Relaxed structures: CuCNS

In CuCNS, one S atom in 8 was replaced by Te or I. All runs used one cell of 32 atoms, in which the atoms and the lattice relaxed.

CuCNS (R3m), relaxed in HSE06 (VASP):
{"group": "R3m", "cell": {"a": 3.889, "c": 16.413}, "sites": [["C", "3a", 0, 0, 0.8124], ["Cu", "3a", 0, 0, 0.0005], ["N", "3a", 0, 0, 0.8832], ["S", "3a", 0, 0, 0.7116]]}

Te substituting for S in CuCNS (R3m), 1 in 8, relaxed in HSE06 (VASP):
{"group": "R3m", "cell": {"a": 7.915, "c": 33.051}, "sites": [["C", "3a", 0, 0, 0.41], ["C", "3a", 0, 0, 0.9072], ["C", "9b", 0.0025, 0.5013, 0.4068], ["C", "9b", 0.1743, 0.3487, 0.2386], ["Cu", "3a", 0, 0, 0.001], ["Cu", "3a", 0, 0, 0.5027], ["Cu", "9b", 0.003, 0.5015, 0.5006], ["Cu", "9b", 0.1829, 0.3657, 0.332], ["N", "3a", 0, 0, 0.445], ["N", "3a", 0, 0, 0.9423], ["N", "9b", 0.004, 0.502, 0.442], ["N", "9b", 0.1822, 0.3644, 0.2736], ["S", "3a", 0, 0, 0.857], ["S", "9b", 0.0004, 0.5002, 0.8553], ["S", "9b", 0.1681, 0.3363, 0.69], ["Te", "3a", 0, 0, 0.3488]]}

Te substituting for S in CuCNS (R3m), 1 in 8, relaxed in PBEsol (VASP):
{"group": "R3m", "cell": {"a": 7.655, "c": 32.813}, "sites": [["C", "3a", 0, 0, 0.0923], ["C", "3a", 0, 0, 0.5905], ["C", "9b", 0.0181, 0.5091, 0.0948], ["C", "9b", 0.1681, 0.3363, 0.926], ["Cu", "3a", 0, 0, 0.4984], ["Cu", "3a", 0, 0, 0.9994], ["Cu", "9b", 0.0397, 0.5198, 0.0023], ["Cu", "9b", 0.1684, 0.3369, 0.8331], ["N", "3a", 0, 0, 0.0565], ["N", "3a", 0, 0, 0.5548], ["N", "9b", 0.0364, 0.5182, 0.0592], ["N", "9b", 0.1692, 0.3385, 0.8902], ["S", "3a", 0, 0, 0.1431], ["S", "9b", 0.0044, 0.5022, 0.6433], ["S", "9b", 0.167, 0.3341, 0.4785], ["Te", "3a", 0, 0, 0.6521]]}

Te substituting for S in CuCNS (R3m), 1 in 8, relaxed in r2SCAN (VASP):
{"group": "R3m", "cell": {"a": 7.711, "c": 32.946}, "sites": [["C", "3a", 0, 0, 0.092], ["C", "3a", 0, 0, 0.591], ["C", "9b", 0.0193, 0.5096, 0.0949], ["C", "9b", 0.1686, 0.3373, 0.9259], ["Cu", "3a", 0, 0, 0.4989], ["Cu", "3a", 0, 0, 0.999], ["Cu", "9b", 0.0391, 0.5196, 0.0023], ["Cu", "9b", 0.1688, 0.3376, 0.8329], ["N", "3a", 0, 0, 0.0565], ["N", "3a", 0, 0, 0.5556], ["N", "9b", 0.0382, 0.5191, 0.0596], ["N", "9b", 0.1698, 0.3397, 0.8904], ["S", "3a", 0, 0, 0.1424], ["S", "9b", 0.0037, 0.5019, 0.6428], ["S", "9b", 0.1668, 0.3337, 0.4783], ["Te", "3a", 0, 0, 0.6524]]}

I substituting for S in CuCNS (R3m), 1 in 8, spin-polarized, relaxed in HSE06 (VASP):
{"group": "R3m", "cell": {"a": 7.888, "c": 33.292}, "sites": [["C", "3a", 0, 0, 0.0916], ["C", "3a", 0, 0, 0.5884], ["C", "9b", 0.0252, 0.5126, 0.0951], ["C", "9b", 0.1695, 0.339, 0.9253], ["Cu", "3a", 0, 0, 0.4968], ["Cu", "3a", 0, 0, 0.9985], ["Cu", "9b", 0.0623, 0.5311, 0.0027], ["Cu", "9b", 0.1689, 0.3378, 0.8321], ["I", "3a", 0, 0, 0.6639], ["N", "3a", 0, 0, 0.0567], ["N", "3a", 0, 0, 0.5537], ["N", "9b", 0.0503, 0.5252, 0.0606], ["N", "9b", 0.1708, 0.3416, 0.8905], ["S", "3a", 0, 0, 0.1414], ["S", "9b", 0.005, 0.5025, 0.6419], ["S", "9b", 0.1669, 0.3338, 0.4778]]}

I substituting for S in CuCNS (R3m), 1 in 8, spin-polarized, relaxed in PBEsol (VASP):
{"group": "R3m", "cell": {"a": 7.629, "c": 33.081}, "sites": [["C", "3a", 0, 0, 0.4114], ["C", "3a", 0, 0, 0.909], ["C", "9b", 0.0069, 0.5035, 0.4085], ["C", "9b", 0.1801, 0.3603, 0.238], ["Cu", "3a", 0, 0, 0.0012], ["Cu", "3a", 0, 0, 0.5026], ["Cu", "9b", 0.0057, 0.5029, 0.5007], ["Cu", "9b", 0.2016, 0.4032, 0.3296], ["I", "3a", 0, 0, 0.3352], ["N", "3a", 0, 0, 0.4467], ["N", "3a", 0, 0, 0.9446], ["N", "9b", 0.0102, 0.5051, 0.444], ["N", "9b", 0.1937, 0.3875, 0.2731], ["S", "3a", 0, 0, 0.8587], ["S", "9b", 0.0014, 0.5007, 0.8549], ["S", "9b", 0.17, 0.34, 0.6916]]}

I substituting for S in CuCNS (R3m), 1 in 8, spin-polarized, relaxed in r2SCAN (VASP):
{"group": "R3m", "cell": {"a": 7.69, "c": 33.228}, "sites": [["C", "3a", 0, 0, 0.4111], ["C", "3a", 0, 0, 0.9094], ["C", "9b", 0.0078, 0.5039, 0.4086], ["C", "9b", 0.1807, 0.3615, 0.2379], ["Cu", "3a", 0, 0, 0.0016], ["Cu", "3a", 0, 0, 0.5022], ["Cu", "9b", 0.0066, 0.5033, 0.5009], ["Cu", "9b", 0.2031, 0.4062, 0.3295], ["I", "3a", 0, 0, 0.3345], ["N", "3a", 0, 0, 0.4461], ["N", "3a", 0, 0, 0.9446], ["N", "9b", 0.0114, 0.5057, 0.4438], ["N", "9b", 0.1949, 0.3898, 0.2726], ["S", "3a", 0, 0, 0.8594], ["S", "9b", 0.0009, 0.5005, 0.8551], ["S", "9b", 0.1698, 0.3395, 0.6921]]}
